Relaxed structures: Ge15SbSi32

A second Sb atom was put on Ge sites at different distances from the first, in Sb-doped GeSi2. All runs used one cell of 48 atoms, in which the atoms and the lattice relaxed.

Ge15SbSi32 (P3m1), relaxed in r2SCAN:
{"group": "P3m1", "cell": {"a": 7.788, "c": 19.38}, "sites": [["Ge", "1a", 0, 0, 0.6612], ["Ge", "1b", "1/3", "2/3", 0.3477], ["Ge", "1b", "1/3", "2/3", 0.4753], ["Ge", "3d", 0.0008, 0.5004, 0.6518], ["Ge", "3d", 0.0034, 0.5017, 0.5241], ["Ge", "3d", 0.335, 0.1675, 0.3462], ["Ge", "3d", 0.3534, 0.1767, 0.4732], ["Sb", "1a", 0, 0, 0.5244], ["Si", "1a", 0, 0, 0.1835], ["Si", "1a", 0, 0, 0.3059], ["Si", "1a", 0, 0, 0.8568], ["Si", "1a", 0, 0, 0.9797], ["Si", "1b", "1/3", "2/3", 0.0201], ["Si", "1b", "1/3", "2/3", 0.1427], ["Si", "1b", "1/3", "2/3", 0.6947], ["Si", "1b", "1/3", "2/3", 0.8171], ["Si", "3d", 0.0003, 0.5001, 0.8575], ["Si", "3d", 0.0003, 0.5002, 0.1826], ["Si", "3d", 0.0013, 0.5007, 0.3045], ["Si", "3d", 0.3331, 0.1665, 0.0203], ["Si", "3d", 0.3331, 0.1666, 0.143], ["Si", "3d", 0.3347, 0.1673, 0.8177], ["Si", "3d", 0.3386, 0.1693, 0.6958], ["Si", "3d", 0.5, 0.0001, 0.9801]]}

Ge15SbSi32 (P3m1), relaxed in PBEsol:
{"group": "P3m1", "cell": {"a": 7.777, "c": 19.328}, "sites": [["Ge", "1a", 0, 0, 0.6617], ["Ge", "1b", "1/3", "2/3", 0.3472], ["Ge", "1b", "1/3", "2/3", 0.4749], ["Ge", "3d", 0.0011, 0.5006, 0.6522], ["Ge", "3d", 0.004, 0.502, 0.5244], ["Ge", "3d", 0.335, 0.1675, 0.3458], ["Ge", "3d", 0.3541, 0.177, 0.4731], ["Sb", "1a", 0, 0, 0.5246], ["Si", "1a", 0, 0, 0.1831], ["Si", "1a", 0, 0, 0.3055], ["Si", "1a", 0, 0, 0.8567], ["Si", "1a", 0, 0, 0.9797], ["Si", "1b", "1/3", "2/3", 0.0199], ["Si", "1b", "1/3", "2/3", 0.1425], ["Si", "1b", "1/3", "2/3", 0.6954], ["Si", "1b", "1/3", "2/3", 0.8178], ["Si", "3d", 0.0001, 0.5001, 0.8577], ["Si", "3d", 0.0003, 0.5002, 0.1821], ["Si", "3d", 0.0013, 0.5006, 0.3041], ["Si", "3d", 0.333, 0.1665, 0.0201], ["Si", "3d", 0.333, 0.1665, 0.1429], ["Si", "3d", 0.3348, 0.1674, 0.8181], ["Si", "3d", 0.339, 0.1695, 0.6961], ["Si", "3d", 0.5001, 0.0003, 0.9803]]}

Ge7SbSi16 (C2/m), close pair, relaxed in r2SCAN:
{"group": "C2/m", "cell": {"a": 13.519, "b": 7.822, "c": 19.472, "beta": 90.04}, "sites": [["Ge", "4i", 0.0815, 0, 0.9743], ["Ge", "4i", 0.0832, 0, 0.8465], ["Ge", "4i", 0.0844, 0.5, 0.8357], ["Ge", "8j", 0.1666, 0.2481, 0.1548], ["Ge", "8j", 0.171, 0.2315, 0.0278], ["Sb", "4i", 0.0937, 0.5, 0.9716], ["Si", "4i", 0.0827, 0, 0.1968], ["Si", "4i", 0.083, 0, 0.3187], ["Si", "4i", 0.0831, 0.5, 0.5201], ["Si", "4i", 0.0833, 0, 0.5195], ["Si", "4i", 0.0833, 0, 0.6413], ["Si", "4i", 0.0833, 0.5, 0.6424], ["Si", "4i", 0.0838, 0.5, 0.3186], ["Si", "4i", 0.0857, 0.5, 0.1967], ["Si", "8j", 0.1661, 0.2501, 0.3584], ["Si", "8j", 0.1664, 0.2503, 0.4805], ["Si", "8j", 0.1672, 0.2486, 0.6805], ["Si", "8j", 0.1678, 0.2453, 0.8019]]}

Ge7SbSi16 (started in C2/m), close pair, relaxed in PBEsol:
{"group": "Cm", "cell": {"a": 13.491, "b": 7.811, "c": 19.421, "beta": 90.02}, "sites": [["Ge", "2a", 0.1658, 0, 0.6646], ["Ge", "2a", 0.167, 0.5, 0.654], ["Ge", "2a", 0.1687, 0.5, 0.5264], ["Ge", "2a", 0.331, 0.5, 0.4736], ["Ge", "2a", 0.333, 0.5, 0.346], ["Ge", "2a", 0.3341, 0, 0.3354], ["Ge", "4b", 0.0789, 0.2696, 0.4719], ["Ge", "4b", 0.0833, 0.2523, 0.3448], ["Ge", "4b", 0.4166, 0.2522, 0.6552], ["Ge", "4b", 0.4212, 0.2701, 0.5281], ["Sb", "2a", 0.1564, 0, 0.5282], ["Sb", "2a", 0.3445, 0, 0.4717], ["Si", "2a", 0.1639, 0, 0.3031], ["Si", "2a", 0.1661, 0, 0.1811], ["Si", "2a", 0.1666, 0.5, 0.859], ["Si", "2a", 0.1666, 0.5, 0.9808], ["Si", "2a", 0.1667, 0, 0.8576], ["Si", "2a", 0.1669, 0, 0.9799], ["Si", "2a", 0.1669, 0.5, 0.1806], ["Si", "2a", 0.1672, 0.5, 0.3024], ["Si", "2a", 0.3328, 0.5, 0.6976], ["Si", "2a", 0.333, 0.5, 0.8194], ["Si", "2a", 0.333, 0, 0.0201], ["Si", "2a", 0.3333, 0, 0.1424], ["Si", "2a", 0.3333, 0.5, 0.0192], ["Si", "2a", 0.3333, 0.5, 0.141], ["Si", "2a", 0.3339, 0, 0.8189], ["Si", "2a", 0.336, 0, 0.6969], ["Si", "4b", 0.0823, 0.2548, 0.6985], ["Si", "4b", 0.0828, 0.2513, 0.82], ["Si", "4b", 0.0836, 0.2495, 0.0193], ["Si", "4b", 0.084, 0.2497, 0.1414], ["Si", "4b", 0.416, 0.2498, 0.8586], ["Si", "4b", 0.4163, 0.2495, 0.9807], ["Si", "4b", 0.4171, 0.2513, 0.18], ["Si", "4b", 0.4177, 0.2547, 0.3015]]}

Ge7SbSi16 (Pm), middle pair, relaxed in r2SCAN:
{"group": "Pm", "cell": {"a": 6.781, "b": 3.899, "c": 19.469, "beta": 90.07}, "sites": [["Ge", "1a", 0.3288, 0, 0.4747], ["Ge", "1a", 0.3341, 0, 0.3469], ["Ge", "1a", 0.6452, 0, 0.5306], ["Ge", "1a", 0.6634, 0, 0.6571], ["Ge", "1b", 0.1669, 0.5, 0.6554], ["Ge", "1b", 0.1867, 0.5, 0.5283], ["Ge", "1b", 0.836, 0.5, 0.3376], ["Sb", "1b", 0.837, 0.5, 0.4744], ["Si", "1a", 0.3311, 0, 0.6978], ["Si", "1a", 0.3319, 0, 0.8193], ["Si", "1a", 0.3338, 0, 0.0191], ["Si", "1a", 0.3344, 0, 0.141], ["Si", "1a", 0.6625, 0, 0.3014], ["Si", "1a", 0.666, 0, 0.8579], ["Si", "1a", 0.6665, 0, 0.18], ["Si", "1a", 0.667, 0, 0.9801], ["Si", "1b", 0.1649, 0.5, 0.8583], ["Si", "1b", 0.1661, 0.5, 0.9802], ["Si", "1b", 0.1693, 0.5, 0.1808], ["Si", "1b", 0.173, 0.5, 0.3026], ["Si", "1b", 0.8328, 0.5, 0.8184], ["Si", "1b", 0.8336, 0.5, 0.6965], ["Si", "1b", 0.8339, 0.5, 0.0196], ["Si", "1b", 0.8352, 0.5, 0.1418]]}

Ge7SbSi16 (Pm), middle pair, relaxed in PBEsol:
{"group": "Pm", "cell": {"a": 6.771, "b": 3.893, "c": 19.414, "beta": 90.05}, "sites": [["Ge", "1a", 0.328, 0, 0.4741], ["Ge", "1a", 0.3336, 0, 0.3464], ["Ge", "1a", 0.6448, 0, 0.5306], ["Ge", "1a", 0.6636, 0, 0.6575], ["Ge", "1b", 0.1671, 0.5, 0.6559], ["Ge", "1b", 0.1874, 0.5, 0.5288], ["Ge", "1b", 0.8361, 0.5, 0.337], ["Sb", "1b", 0.8376, 0.5, 0.4741], ["Si", "1a", 0.3313, 0, 0.6985], ["Si", "1a", 0.332, 0, 0.82], ["Si", "1a", 0.334, 0, 0.0188], ["Si", "1a", 0.3345, 0, 0.1408], ["Si", "1a", 0.662, 0, 0.3011], ["Si", "1a", 0.666, 0, 0.858], ["Si", "1a", 0.6663, 0, 0.1795], ["Si", "1a", 0.6672, 0, 0.9803], ["Si", "1b", 0.1647, 0.5, 0.8586], ["Si", "1b", 0.1659, 0.5, 0.9805], ["Si", "1b", 0.1691, 0.5, 0.1801], ["Si", "1b", 0.1731, 0.5, 0.302], ["Si", "1b", 0.8328, 0.5, 0.8189], ["Si", "1b", 0.8338, 0.5, 0.697], ["Si", "1b", 0.8339, 0.5, 0.0196], ["Si", "1b", 0.8351, 0.5, 0.1418]]}

Ge7SbSi16 (P-3m1), far pair, relaxed in r2SCAN:
{"group": "P-3m1", "cell": {"a": 7.816, "c": 19.468}, "sites": [["Ge", "2d", "1/3", "2/3", 0.663], ["Ge", "6i", 0.1583, 0.3166, 0.472], ["Ge", "6i", 0.1662, 0.3323, 0.3448], ["Sb", "2d", "1/3", "2/3", 0.526], ["Si", "2d", "1/3", "2/3", 0.182], ["Si", "2d", "1/3", "2/3", 0.3042], ["Si", "2d", "1/3", "2/3", 0.858], ["Si", "2d", "1/3", "2/3", 0.98], ["Si", "6i", 0.1645, 0.3291, 0.6983], ["Si", "6i", 0.1661, 0.3322, 0.8197], ["Si", "6i", 0.167, 0.334, 0.0195], ["Si", "6i", 0.1672, 0.3344, 0.1415]]}

Ge7SbSi16 (P-3m1), far pair, relaxed in PBEsol:
{"group": "P-3m1", "cell": {"a": 7.802, "c": 19.418}, "sites": [["Ge", "2d", "1/3", "2/3", 0.1636], ["Ge", "6i", 0.1584, 0.3168, 0.9716], ["Ge", "6i", 0.1663, 0.3326, 0.8444], ["Sb", "2d", "1/3", "2/3", 0.0264], ["Si", "2d", "1/3", "2/3", 0.358], ["Si", "2d", "1/3", "2/3", 0.4801], ["Si", "2d", "1/3", "2/3", 0.6813], ["Si", "2d", "1/3", "2/3", 0.8036], ["Si", "6i", 0.1643, 0.3286, 0.1988], ["Si", "6i", 0.1661, 0.3321, 0.3203], ["Si", "6i", 0.167, 0.3341, 0.5192], ["Si", "6i", 0.1673, 0.3345, 0.6413]]}
